Relaxed structures: Fe5NiO8

Biaxial strain was applied to Fe5NiO8 in the (0001) plane. Positive strain is tensile. Indices refer to the conventional cell of the ordered crystal (R-3m). On the cubic axes of the simpler crystal in which Fe and Ni aren't told apart, (0001) is of the type {111}. The atoms and the rest of the lattice relaxed, so that the only stress is the imposed one.

Fe5NiO8 (R-3m), spin-polarized, not the ground state, unstable to distortion according to a learned potential, relaxed in PBE (VASP):
{"group": "R-3m", "cell": {"a": 5.96, "c": 14.666}, "sites": [["Fe", "6c", 0, 0, 0.125], ["Fe", "9e", 0, 0.5, 0], ["Ni", "3b", 0, 0, 0.5], ["O", "6c", 0, 0, 0.2557], ["O", "18h", 0.0206, 0.5103, 0.2502]]}

Fe5NiO8 (R-3m), +1% biaxial strain in the (0001) plane, spin-polarized, not the ground state, relaxed in PBE (VASP):
{"group": "R-3m", "cell": {"a": 6.02, "c": 14.544}, "sites": [["Fe", "6c", 0, 0, 0.1239], ["Fe", "9e", 0, 0.5, 0], ["Ni", "3b", 0, 0, 0.5], ["O", "6c", 0, 0, 0.256], ["O", "18h", 0.0207, 0.5104, 0.2503]]}
